Relaxed structures: SrLa2O4

In SrLa2O4, one La atom in 8 was replaced by Sc, Ba or Hf. All runs used one cell of 28 atoms, in which the atoms and the lattice relaxed.

SrLa2O4 (Fd-3m), relaxed in vdW-DF3-opt1 (Quantum ESPRESSO):
{"group": "Fd-3m", "origin": 2, "cell": {"a": 10.264}, "sites": [["La", "16c", 0, 0, 0], ["O", "32e", 0.0138, 0.0138, 0.2362], ["Sr", "8b", 0.125, 0.125, 0.625]]}

SrLa2O4 (Fd-3m), relaxed in r2SCAN+D3(BJ)-ATM (our DFT code):
{"group": "Fd-3m", "origin": 2, "cell": {"a": 10.297}, "sites": [["La", "16d", 0, 0, 0.5], ["O", "32e", 0.0138, 0.0138, 0.7362], ["Sr", "8a", 0.125, 0.125, 0.125]]}

SrLa2O4 (Fd-3m), relaxed in HSE12 (our DFT code):
{"group": "Fd-3m", "origin": 2, "cell": {"a": 10.29}, "sites": [["La", "16d", 0, 0, 0.5], ["O", "32e", 0.0141, 0.0141, 0.7359], ["Sr", "8a", 0.125, 0.125, 0.125]]}

Sc substituting for La in SrLa2O4 (Fd-3m), 1 in 8, relaxed in r2SCAN (our DFT code):
{"group": "P2/m", "cell": {"a": 7.146, "b": 7.279, "c": 10.157, "beta": 91.5}, "sites": [["La", "1b", 0, 0.5, 0], ["La", "1c", 0, 0, 0.5], ["La", "1e", 0.5, 0.5, 0], ["La", "4o", 0.2626, 0.2474, 0.2568], ["O", "2m", 0.0348, 0, 0.2647], ["O", "2m", 0.4851, 0, 0.2868], ["O", "2n", 0.0344, 0.5, 0.2447], ["O", "2n", 0.4803, 0.5, 0.2379], ["O", "4o", 0.2515, 0.2746, 0.0147], ["O", "4o", 0.2724, 0.2064, 0.4919], ["Sc", "1g", 0.5, 0, 0.5], ["Sr", "2m", 0.2495, 0, 0.8695], ["Sr", "2n", 0.2496, 0.5, 0.6191]]}

Sc substituting for La in SrLa2O4 (Fd-3m), 1 in 8, relaxed in PBEsol (our DFT code):
{"group": "P2/m", "cell": {"a": 7.087, "b": 7.222, "c": 10.081, "beta": 91.52}, "sites": [["La", "1b", 0, 0.5, 0], ["La", "1c", 0, 0, 0.5], ["La", "1e", 0.5, 0.5, 0], ["La", "4o", 0.2626, 0.2475, 0.2568], ["O", "2m", 0.0351, 0, 0.2648], ["O", "2m", 0.4851, 0, 0.2863], ["O", "2n", 0.0346, 0.5, 0.2441], ["O", "2n", 0.4804, 0.5, 0.2377], ["O", "4o", 0.2514, 0.2746, 0.0151], ["O", "4o", 0.2717, 0.2067, 0.4918], ["Sc", "1g", 0.5, 0, 0.5], ["Sr", "2m", 0.2493, 0, 0.8698], ["Sr", "2n", 0.2492, 0.5, 0.6194]]}

Sc substituting for La in SrLa2O4 (Fd-3m), 1 in 8, relaxed in vdW-DF3-opt1 (Quantum ESPRESSO):
{"group": "P2/m", "cell": {"a": 7.104, "b": 7.242, "c": 10.103, "beta": 91.54}, "sites": [["La", "1b", 0, 0.5, 0], ["La", "1c", 0, 0, 0.5], ["La", "1e", 0.5, 0.5, 0], ["La", "4o", 0.2628, 0.2474, 0.2567], ["O", "2m", 0.0347, 0, 0.2642], ["O", "2m", 0.4858, 0, 0.2863], ["O", "2n", 0.0341, 0.5, 0.2446], ["O", "2n", 0.4812, 0.5, 0.2379], ["O", "4o", 0.2515, 0.2739, 0.0148], ["O", "4o", 0.2722, 0.2068, 0.4923], ["Sc", "1g", 0.5, 0, 0.5], ["Sr", "2m", 0.2497, 0, 0.8698], ["Sr", "2n", 0.2487, 0.5, 0.6188]]}

Sc substituting for La in SrLa2O4 (Fd-3m), 1 in 8, relaxed in r2SCAN+D3(BJ)-ATM (our DFT code):
{"group": "P2/m", "cell": {"a": 7.128, "b": 7.264, "c": 10.132, "beta": 91.52}, "sites": [["La", "1b", 0, 0.5, 0], ["La", "1c", 0, 0, 0.5], ["La", "1e", 0.5, 0.5, 0], ["La", "4o", 0.2627, 0.2474, 0.2568], ["O", "2m", 0.0346, 0, 0.2645], ["O", "2m", 0.4854, 0, 0.2867], ["O", "2n", 0.0341, 0.5, 0.245], ["O", "2n", 0.4808, 0.5, 0.238], ["O", "4o", 0.2515, 0.2742, 0.0146], ["O", "4o", 0.2725, 0.2065, 0.4921], ["Sc", "1g", 0.5, 0, 0.5], ["Sr", "2m", 0.2497, 0, 0.8695], ["Sr", "2n", 0.2493, 0.5, 0.6188]]}

Sc substituting for La in SrLa2O4 (Fd-3m), 1 in 8, relaxed in HSE06 (our DFT code):
{"group": "P2/m", "cell": {"a": 7.133, "b": 7.261, "c": 10.139, "beta": 91.47}, "sites": [["La", "1b", 0, 0.5, 0], ["La", "1c", 0, 0, 0.5], ["La", "1e", 0.5, 0.5, 0], ["La", "4o", 0.2623, 0.2475, 0.2568], ["O", "2m", 0.0348, 0, 0.2649], ["O", "2m", 0.4846, 0, 0.2866], ["O", "2n", 0.0345, 0.5, 0.2443], ["O", "2n", 0.4798, 0.5, 0.2377], ["O", "4o", 0.2515, 0.275, 0.0148], ["O", "4o", 0.2717, 0.2067, 0.4915], ["Sc", "1g", 0.5, 0, 0.5], ["Sr", "2m", 0.2491, 0, 0.8695], ["Sr", "2n", 0.2501, 0.5, 0.6197]]}

Sc substituting for La in SrLa2O4 (Fd-3m), 1 in 8, relaxed in HSE12 (our DFT code):
{"group": "P2/m", "cell": {"a": 7.126, "b": 7.254, "c": 10.129, "beta": 91.47}, "sites": [["La", "1b", 0, 0.5, 0], ["La", "1c", 0, 0, 0.5], ["La", "1e", 0.5, 0.5, 0], ["La", "4o", 0.2624, 0.2475, 0.2567], ["O", "2m", 0.0348, 0, 0.2649], ["O", "2m", 0.4846, 0, 0.2867], ["O", "2n", 0.0344, 0.5, 0.2444], ["O", "2n", 0.4798, 0.5, 0.2377], ["O", "4o", 0.2515, 0.2749, 0.0148], ["O", "4o", 0.2719, 0.2066, 0.4915], ["Sc", "1g", 0.5, 0, 0.5], ["Sr", "2m", 0.2491, 0, 0.8695], ["Sr", "2n", 0.2501, 0.5, 0.6196]]}

Ba substituting for La in SrLa2O4 (Fd-3m), 1 in 8, spin-polarized, relaxed in r2SCAN (our DFT code):
{"group": "P2/m", "cell": {"a": 7.313, "b": 7.337, "c": 10.408, "beta": 90.06}, "sites": [["Ba", "1g", 0.5, 0, 0.5], ["La", "1b", 0, 0.5, 0], ["La", "1c", 0, 0, 0.5], ["La", "1e", 0.5, 0.5, 0], ["La", "4o", 0.2511, 0.249, 0.2471], ["O", "2m", 0.0275, 0, 0.2647], ["O", "2m", 0.4641, 0, 0.2446], ["O", "2n", 0.0295, 0.5, 0.232], ["O", "2n", 0.4735, 0.5, 0.2351], ["O", "4o", 0.234, 0.2345, 0.4844], ["O", "4o", 0.2492, 0.2803, 0.0142], ["Sr", "2m", 0.251, 0, 0.8803], ["Sr", "2n", 0.2441, 0.5, 0.6296]]}

Ba substituting for La in SrLa2O4 (Fd-3m), 1 in 8, spin-polarized, relaxed in PBEsol (our DFT code):
{"group": "P2/m", "cell": {"a": 7.26, "b": 7.279, "c": 10.3, "beta": 90.12}, "sites": [["Ba", "1g", 0.5, 0, 0.5], ["La", "1b", 0, 0.5, 0], ["La", "1c", 0, 0, 0.5], ["La", "1e", 0.5, 0.5, 0], ["La", "4o", 0.251, 0.2497, 0.2487], ["O", "2m", 0.0282, 0, 0.2637], ["O", "2m", 0.4643, 0, 0.2439], ["O", "2n", 0.0301, 0.5, 0.2321], ["O", "2n", 0.4738, 0.5, 0.2356], ["O", "4o", 0.2333, 0.2341, 0.4834], ["O", "4o", 0.2492, 0.281, 0.0141], ["Sr", "2m", 0.2504, 0, 0.8807], ["Sr", "2n", 0.2433, 0.5, 0.6277]]}

Ba substituting for La in SrLa2O4 (Fd-3m), 1 in 8, spin-polarized, relaxed in r2SCAN+D3(BJ)-ATM (our DFT code):
{"group": "P2/m", "cell": {"a": 7.295, "b": 7.321, "c": 10.382, "beta": 90.06}, "sites": [["Ba", "1g", 0.5, 0, 0.5], ["La", "1b", 0, 0.5, 0], ["La", "1c", 0, 0, 0.5], ["La", "1e", 0.5, 0.5, 0], ["La", "4o", 0.2513, 0.249, 0.2471], ["O", "2m", 0.0273, 0, 0.2644], ["O", "2m", 0.4649, 0, 0.2445], ["O", "2n", 0.0293, 0.5, 0.2324], ["O", "2n", 0.4735, 0.5, 0.2351], ["O", "4o", 0.2341, 0.2347, 0.4845], ["O", "4o", 0.2491, 0.2799, 0.014], ["Sr", "2m", 0.2505, 0, 0.8803], ["Sr", "2n", 0.2438, 0.5, 0.6293]]}

Ba substituting for La in SrLa2O4 (Fd-3m), 1 in 8, spin-polarized, relaxed in HSE06 (our DFT code):
{"group": "P2/m", "cell": {"a": 7.293, "b": 7.32, "c": 10.398, "beta": 90.0}, "sites": [["Ba", "1c", 0, 0, 0.5], ["La", "1b", 0, 0.5, 0], ["La", "1e", 0.5, 0.5, 0], ["La", "1g", 0.5, 0, 0.5], ["La", "4o", 0.249, 0.2487, 0.2462], ["O", "2m", 0.0363, 0, 0.2451], ["O", "2m", 0.4723, 0, 0.2651], ["O", "2n", 0.0269, 0.5, 0.2347], ["O", "2n", 0.4708, 0.5, 0.2316], ["O", "4o", 0.2507, 0.2801, 0.0145], ["O", "4o", 0.2656, 0.2337, 0.4853], ["Sr", "2m", 0.2483, 0, 0.8797], ["Sr", "2n", 0.2557, 0.5, 0.6307]]}

Ba substituting for La in SrLa2O4 (Fd-3m), 1 in 8, spin-polarized, relaxed in HSE12 (our DFT code):
{"group": "P2/m", "cell": {"a": 7.285, "b": 7.315, "c": 10.39, "beta": 90.01}, "sites": [["Ba", "1g", 0.5, 0, 0.5], ["La", "1b", 0, 0.5, 0], ["La", "1c", 0, 0, 0.5], ["La", "1e", 0.5, 0.5, 0], ["La", "4o", 0.251, 0.2488, 0.2462], ["O", "2m", 0.0276, 0, 0.2652], ["O", "2m", 0.4639, 0, 0.2453], ["O", "2n", 0.0292, 0.5, 0.2316], ["O", "2n", 0.4732, 0.5, 0.2347], ["O", "4o", 0.2344, 0.2336, 0.4855], ["O", "4o", 0.2494, 0.28, 0.0145], ["Sr", "2m", 0.2517, 0, 0.8797], ["Sr", "2n", 0.2442, 0.5, 0.6309]]}

Hf substituting for La in SrLa2O4 (Fd-3m), 1 in 8, spin-polarized, relaxed in r2SCAN (our DFT code):
{"group": "P2/m", "cell": {"a": 7.192, "b": 7.251, "c": 10.235, "beta": 90.97}, "sites": [["Hf", "1g", 0.5, 0, 0.5], ["La", "1b", 0, 0.5, 0], ["La", "1c", 0, 0, 0.5], ["La", "1e", 0.5, 0.5, 0], ["La", "4o", 0.2563, 0.2508, 0.2569], ["O", "2m", 0.0309, 0, 0.2674], ["O", "2m", 0.4834, 0, 0.2899], ["O", "2n", 0.0286, 0.5, 0.2328], ["O", "2n", 0.4753, 0.5, 0.2373], ["O", "4o", 0.2538, 0.2714, 0.0181], ["O", "4o", 0.2864, 0.199, 0.4937], ["Sr", "2m", 0.251, 0, 0.8697], ["Sr", "2n", 0.2433, 0.5, 0.6184]]}

Hf substituting for La in SrLa2O4 (Fd-3m), 1 in 8, spin-polarized, relaxed in PBEsol (our DFT code):
{"group": "P2/m", "cell": {"a": 7.135, "b": 7.206, "c": 10.123, "beta": 91.05}, "sites": [["Hf", "1g", 0.5, 0, 0.5], ["La", "1b", 0, 0.5, 0], ["La", "1c", 0, 0, 0.5], ["La", "1e", 0.5, 0.5, 0], ["La", "4o", 0.2572, 0.25, 0.256], ["O", "2m", 0.0316, 0, 0.2669], ["O", "2m", 0.4844, 0, 0.2893], ["O", "2n", 0.031, 0.5, 0.2369], ["O", "2n", 0.4762, 0.5, 0.2376], ["O", "4o", 0.2526, 0.2727, 0.0173], ["O", "4o", 0.2844, 0.2009, 0.4934], ["Sr", "2m", 0.2497, 0, 0.87], ["Sr", "2n", 0.2456, 0.5, 0.6194]]}

Hf substituting for La in SrLa2O4 (Fd-3m), 1 in 8, spin-polarized, relaxed in r2SCAN+D3(BJ)-ATM (our DFT code):
{"group": "P2/m", "cell": {"a": 7.175, "b": 7.234, "c": 10.211, "beta": 90.96}, "sites": [["Hf", "1g", 0.5, 0, 0.5], ["La", "1b", 0, 0.5, 0], ["La", "1c", 0, 0, 0.5], ["La", "1e", 0.5, 0.5, 0], ["La", "4o", 0.2561, 0.2508, 0.2569], ["O", "2m", 0.0305, 0, 0.2671], ["O", "2m", 0.4837, 0, 0.2899], ["O", "2n", 0.0281, 0.5, 0.233], ["O", "2n", 0.4756, 0.5, 0.2375], ["O", "4o", 0.2538, 0.271, 0.018], ["O", "4o", 0.2863, 0.1994, 0.4939], ["Sr", "2m", 0.2513, 0, 0.8697], ["Sr", "2n", 0.2434, 0.5, 0.6182]]}

Hf substituting for La in SrLa2O4 (Fd-3m), 1 in 8, spin-polarized, relaxed in HSE06 (our DFT code):
{"group": "P2/m", "cell": {"a": 7.168, "b": 7.242, "c": 10.228, "beta": 90.93}, "sites": [["Hf", "1g", 0.5, 0, 0.5], ["La", "1b", 0, 0.5, 0], ["La", "1c", 0, 0, 0.5], ["La", "1e", 0.5, 0.5, 0], ["La", "4o", 0.2559, 0.2513, 0.2569], ["O", "2m", 0.031, 0, 0.2676], ["O", "2m", 0.483, 0, 0.2895], ["O", "2n", 0.0285, 0.5, 0.2311], ["O", "2n", 0.4743, 0.5, 0.2368], ["O", "4o", 0.254, 0.2714, 0.0183], ["O", "4o", 0.2851, 0.1983, 0.4933], ["Sr", "2m", 0.2505, 0, 0.8703], ["Sr", "2n", 0.2418, 0.5, 0.6183]]}

Hf substituting for La in SrLa2O4 (Fd-3m), 1 in 8, spin-polarized, relaxed in HSE12 (our DFT code):
{"group": "P2/m", "cell": {"a": 7.161, "b": 7.235, "c": 10.221, "beta": 90.92}, "sites": [["Hf", "1g", 0.5, 0, 0.5], ["La", "1b", 0, 0.5, 0], ["La", "1c", 0, 0, 0.5], ["La", "1e", 0.5, 0.5, 0], ["La", "4o", 0.2559, 0.2513, 0.2568], ["O", "2m", 0.031, 0, 0.2675], ["O", "2m", 0.483, 0, 0.2897], ["O", "2n", 0.0285, 0.5, 0.231], ["O", "2n", 0.4743, 0.5, 0.2368], ["O", "4o", 0.254, 0.2713, 0.0183], ["O", "4o", 0.2851, 0.1982, 0.4933], ["Sr", "2m", 0.2506, 0, 0.8702], ["Sr", "2n", 0.2421, 0.5, 0.6184]]}
